Relaxed structures: Co3Ni

A uniaxial stress strained Co3Ni along [001]. Positive strain is tensile. Indices refer to the conventional cell of the ordered crystal (P2/m). On the hexagonal axes of the simpler crystal in which Co and Ni aren't told apart, [001] is of the type <0001>. The atoms and the rest of the lattice relaxed, so that the only stress is the imposed one.

Co3Ni (P2/m), +0.5% uniaxial strain along [001], spin-polarized, relaxed in PBEsol (VASP):
{"group": "P2/m", "cell": {"a": 4.256, "b": 2.447, "c": 7.969, "beta": 90.07}, "sites": [["Co", "2m", 0.332, 0, 0.3769], ["Co", "2m", 0.3359, 0, 0.8728], ["Co", "2n", 0.1689, 0.5, 0.6247], ["Ni", "2n", 0.1649, 0.5, 0.125]]}

Co3Ni (P2/m), +1% uniaxial strain along [001], spin-polarized, relaxed in PBEsol (VASP):
{"group": "P2/m", "cell": {"a": 4.251, "b": 2.444, "c": 8.008, "beta": 90.07}, "sites": [["Co", "2m", 0.3319, 0, 0.3769], ["Co", "2m", 0.3359, 0, 0.8728], ["Co", "2n", 0.169, 0.5, 0.6247], ["Ni", "2n", 0.1648, 0.5, 0.125]]}

Co3Ni (P2/m), +1.5% uniaxial strain along [001], spin-polarized, relaxed in PBEsol (VASP):
{"group": "P2/m", "cell": {"a": 4.246, "b": 2.442, "c": 8.048, "beta": 90.08}, "sites": [["Co", "2m", 0.3318, 0, 0.377], ["Co", "2m", 0.3359, 0, 0.8727], ["Co", "2n", 0.169, 0.5, 0.6247], ["Ni", "2n", 0.1648, 0.5, 0.125]]}

Co3Ni (P2/m), +1.5% uniaxial strain along [001], other dimensions held, spin-polarized, relaxed in PBEsol (VASP):
{"group": "P2/m", "cell": {"a": 4.261, "b": 2.449, "c": 8.048, "beta": 90.07}, "sites": [["Co", "2m", 0.3319, 0, 0.377], ["Co", "2m", 0.336, 0, 0.8727], ["Co", "2n", 0.169, 0.5, 0.6247], ["Ni", "2n", 0.1648, 0.5, 0.125]]}
